Cubic CuWO3 from first principles

CuWO3 was derived from NaWO3 (Pm-3m) by replacing Na by Cu.

Method
We optimised the atoms and lattice with plane-wave PBEsol in Quantum ESPRESSO, keeping the symmetry. For comparison we relaxed it with PBE+U (GPAW; U = 5.0 eV on Cu 3d) and the machine-learned potential MACE-MPA-0.

Computing times, on virtual CPUs of a shared server
Method | k-points | One run
PBEsol (Quantum ESPRESSO) | 10×10×10 | 2.2 min on 1 CPU
PBE+U (GPAW) | 10×10×10 | not given
LAK (VASP) | 10×10×10 | not given
MACE-MPA-0 | n/a | under 1 s on 1 CPU
One run is the wall time to compute the 5-atom cell from scratch, at fixed geometry with those k-points, plus any analysis of its bands, orbitals and charges, which differs between methods.

A machine-learned potential finds that this structure, once disturbed, distorts and gains at least 221 meV per atom. The density of states is a broadened average over interpolated bands, and can be 20% or more from the value at the Fermi level itself.

Structure
The crystal is cubic (Pm-3m). Its primitive cell in JSON:
{"lattice_angstrom": [[3.8606, 0.0, 0.0], [0.0, 3.8606, 0.0], [0.0, 0.0, 3.8606]], "species": ["O", "O", "O", "Cu", "W"], "fractional": [[0.5, 0.0, 0.0], [0.0, 0.5, 0.0], [0.0, 0.0, 0.5], [0.5, 0.5, 0.5], [0.0, 0.0, 0.0]]}

Properties
Property | PBEsol | PBE+U | MACE-MPA-0
Formation energy (eV/atom) | −1.295 | n/a | n/a
Volume per atom (Å³) | 11.51 | 11.81 | 12.48
Bulk modulus (GPa) | 242 | n/a | 200
Density of states at E_F (states/eV per atom) | 0.23 | 0.23 | n/a
Shear modulus (GPa) | 42 | n/a | 75
Highest phonon at Γ (cm⁻¹) | n/a | n/a | 537

It has no band gap in PBEsol, and the states at the Fermi level are mainly W d.

Stability
At 0 K, PBEsol in the program VASP finds it unstable, with imaginary vibration at the zone centre (down to 78i cm⁻¹).